Na6AuAgO4 (Cmmm)

Na6AuAgO4 was modelled from Na6AuCuO4 (Cmmm; itself made from Na3AuO2 by substitution) by replacing Cu by Ag.

We optimised the atoms and lattice with plane-wave PBE in our DFT code, keeping the symmetry. We then ran the hybrid HSEsol (VASP) on the result. For comparison we relaxed it with the machine-learned potential MACE-MPA-0 and r2SCAN (our DFT code).

Computing times, on virtual CPUs of a shared Intel Xeon (Granite Rapids) server
Method | k-points | One run
PBE (our DFT code) | 2×2×5 | 2 min on 1 CPU
r2SCAN (our DFT code) | 2×2×5 | 69 s on 1 CPU
HSEsol (VASP) | 1×1×3 | not given
MACE-MPA-0 | n/a | under 1 s on 1 CPU
One run is the wall time to compute the 24-atom cell from scratch, at fixed geometry with those k-points, plus any analysis of its bands, orbitals and charges, which differs between methods.

{"space_group": "Cmmm (No. 65)", "abc_angstrom": [13.86, 13.941, 4.625], "angles": [90, 90, 90], "sites": [["O", "8p", 0.1458, 0.1621, 0], ["O", "8q", 0.3381, 0.1457, 0.5], ["Na", "4j", 0, 0.3382, 0.5], ["Na", "8p", 0.3198, 0.1686, 0], ["Na", "8q", 0.1691, 0.1814, 0.5], ["Na", "4g", 0.1523, 0, 0], ["Ag", "4h", 0.3351, 0, 0.5], ["Au", "4i", 0, 0.1658, 0]]}

Property | Method and value
Band gap (eV) | PBE gives 1.73, HSEsol gives 3.00, r2SCAN gives 2.11
Formation energy (eV/atom) | PBE gives −1.057, MACE-MPA-0 gives −1.155, r2SCAN gives −1.159
Volume per atom (Å³) | PBE gives 18.62, MACE-MPA-0 gives 18.57, r2SCAN gives 17.81
Bulk modulus (GPa) | PBE gives 38, MACE-MPA-0 gives 36
Harmonic-mean electron mass (m_e) | PBE gives 0.983, r2SCAN gives 1.151
Harmonic-mean hole mass (m_e) | PBE gives 4.49, r2SCAN gives 4.44
Shear modulus (GPa) | PBE gives 15, MACE-MPA-0 gives 16

In PBE the gap is direct; the valence edge is mainly O p.

At 0 K, PBE finds no imaginary vibration at the zone centre.